Relaxed structures: CoPd3GeSi3

Hydrostatic pressure was applied to CoPd3GeSi3. The atoms and the lattice relaxed at each pressure.

CoPd3GeSi3 (Pm), relaxed in optB86b-vdW (VASP):
{"group": "Pm", "cell": {"a": 5.579, "b": 3.373, "c": 6.094, "beta": 90.47}, "sites": [["Co", "1b", 0.5022, 0.5, 0.6968], ["Ge", "1a", 0.2044, 0, 0.5878], ["Pd", "1a", 0.5085, 0, 0.3039], ["Pd", "1a", 0.999, 0, 0.1936], ["Pd", "1b", 0.9843, 0.5, 0.8153], ["Si", "1a", 0.6637, 0, 0.9103], ["Si", "1b", 0.3288, 0.5, 0.0549], ["Si", "1b", 0.8091, 0.5, 0.4375]]}

CoPd3GeSi3 (Pm), relaxed in r2SCAN (GPAW):
{"group": "Pm", "cell": {"a": 5.547, "b": 3.388, "c": 6.09, "beta": 90.46}, "sites": [["Co", "1b", 0.5025, 0.5, 0.698], ["Ge", "1a", 0.2031, 0, 0.5872], ["Pd", "1a", 0.5068, 0, 0.3041], ["Pd", "1a", 0.9976, 0, 0.1946], ["Pd", "1b", 0.9869, 0.5, 0.8137], ["Si", "1a", 0.6625, 0, 0.9106], ["Si", "1b", 0.3315, 0.5, 0.0543], ["Si", "1b", 0.809, 0.5, 0.4375]]}

CoPd3GeSi3 (Pm), at 2 GPa, relaxed in PBE (GPAW):
{"group": "Pm", "cell": {"a": 5.594, "b": 3.364, "c": 6.123, "beta": 90.44}, "sites": [["Co", "1b", 0.5025, 0.5, 0.6969], ["Ge", "1a", 0.2029, 0, 0.5862], ["Pd", "1a", 0.5086, 0, 0.3039], ["Pd", "1a", 0.9992, 0, 0.1938], ["Pd", "1b", 0.9845, 0.5, 0.8154], ["Si", "1a", 0.6632, 0, 0.9116], ["Si", "1b", 0.3294, 0.5, 0.0536], ["Si", "1b", 0.8098, 0.5, 0.4385]]}

CoPd3GeSi3 (Pm), at 2 GPa, relaxed in optB86b-vdW (VASP):
{"group": "Pm", "cell": {"a": 5.562, "b": 3.353, "c": 6.076, "beta": 90.47}, "sites": [["Co", "1b", 0.5016, 0.5, 0.6963], ["Ge", "1a", 0.2038, 0, 0.5873], ["Pd", "1a", 0.5091, 0, 0.3042], ["Pd", "1a", 0.9997, 0, 0.1935], ["Pd", "1b", 0.9838, 0.5, 0.8156], ["Si", "1a", 0.6632, 0, 0.9106], ["Si", "1b", 0.329, 0.5, 0.0546], ["Si", "1b", 0.8098, 0.5, 0.438]]}

CoPd3GeSi3 (Pm), at 4 GPa, relaxed in PBE (GPAW):
{"group": "Pm", "cell": {"a": 5.578, "b": 3.343, "c": 6.105, "beta": 90.45}, "sites": [["Co", "1b", 0.502, 0.5, 0.6964], ["Ge", "1a", 0.2023, 0, 0.5857], ["Pd", "1a", 0.5091, 0, 0.3043], ["Pd", "1a", 0.9998, 0, 0.1937], ["Pd", "1b", 0.9839, 0.5, 0.8157], ["Si", "1a", 0.6627, 0, 0.912], ["Si", "1b", 0.3296, 0.5, 0.0533], ["Si", "1b", 0.8105, 0.5, 0.439]]}

CoPd3GeSi3 (Pm), at 4 GPa, relaxed in optB86b-vdW (VASP):
{"group": "Pm", "cell": {"a": 5.547, "b": 3.333, "c": 6.059, "beta": 90.47}, "sites": [["Co", "1b", 0.5012, 0.5, 0.6957], ["Ge", "1a", 0.2032, 0, 0.5868], ["Pd", "1a", 0.0003, 0, 0.1933], ["Pd", "1a", 0.5095, 0, 0.3046], ["Pd", "1b", 0.9834, 0.5, 0.816], ["Si", "1a", 0.6627, 0, 0.9109], ["Si", "1b", 0.3293, 0.5, 0.0542], ["Si", "1b", 0.8105, 0.5, 0.4385]]}

CoPd3GeSi3 (Pm), at 8 GPa, relaxed in PBE (GPAW):
{"group": "Pm", "cell": {"a": 5.55, "b": 3.303, "c": 6.076, "beta": 90.45}, "sites": [["Co", "1b", 0.5012, 0.5, 0.6955], ["Ge", "1a", 0.2013, 0, 0.5845], ["Pd", "1a", 0.001, 0, 0.1934], ["Pd", "1a", 0.5099, 0, 0.3049], ["Pd", "1b", 0.9832, 0.5, 0.8163], ["Si", "1a", 0.662, 0, 0.9128], ["Si", "1b", 0.3298, 0.5, 0.0526], ["Si", "1b", 0.8116, 0.5, 0.4401]]}

CoPd3GeSi3 (Pm), at 8 GPa, relaxed in optB86b-vdW (VASP):
{"group": "Pm", "cell": {"a": 5.52, "b": 3.295, "c": 6.03, "beta": 90.47}, "sites": [["Co", "1b", 0.5005, 0.5, 0.6948], ["Ge", "1a", 0.2022, 0, 0.5857], ["Pd", "1a", 0.0014, 0, 0.1931], ["Pd", "1a", 0.5103, 0, 0.3052], ["Pd", "1b", 0.9826, 0.5, 0.8166], ["Si", "1a", 0.6619, 0, 0.9116], ["Si", "1b", 0.3296, 0.5, 0.0535], ["Si", "1b", 0.8117, 0.5, 0.4395]]}

CoPd3GeSi3 (Pm), at 8 GPa, relaxed in r2SCAN (GPAW):
{"group": "Pm", "cell": {"a": 5.487, "b": 3.318, "c": 6.02, "beta": 90.46}, "sites": [["Co", "1b", 0.5007, 0.5, 0.6958], ["Ge", "1a", 0.201, 0, 0.5858], ["Pd", "1a", 0.0002, 0, 0.1938], ["Pd", "1a", 0.5088, 0, 0.3056], ["Pd", "1b", 0.9848, 0.5, 0.8152], ["Si", "1a", 0.6609, 0, 0.9114], ["Si", "1b", 0.3321, 0.5, 0.0536], ["Si", "1b", 0.8115, 0.5, 0.4389]]}
